Relaxed structures: BiI3

In a sheet of BiI3, a fraction x of the Bi atoms was replaced by Sb. Every composition used one cell of 8 atoms with 2 of these sites, and the atoms and the in-plane lattice relaxed.

A sheet of SbI3, relaxed in PBEsol (VASP):
8
Lattice="7.4306 0 0 -3.7153 6.4351 0 0 0 16.3299" pbc="T T F"
I 2.556 0 6.396
I -1.278 2.214 6.396
I 2.437 4.222 6.396
Sb 3.715 2.145 8.165
Sb 0 4.29 8.165
I 4.875 0 9.934
I 1.278 2.214 9.934
I -2.437 4.222 9.934

A sheet of SbI3, relaxed in PBE (CP2K):
8
Lattice="7.707 0 0 -3.8535 6.6745 0 0 0 16.3299" pbc="T T F"
I 2.722 0 6.364
I -1.361 2.358 6.364
I 2.492 4.317 6.364
Sb 3.854 2.225 8.165
Sb 0 4.45 8.165
I 4.985 0 9.966
I 1.361 2.358 9.966
I -2.492 4.317 9.966
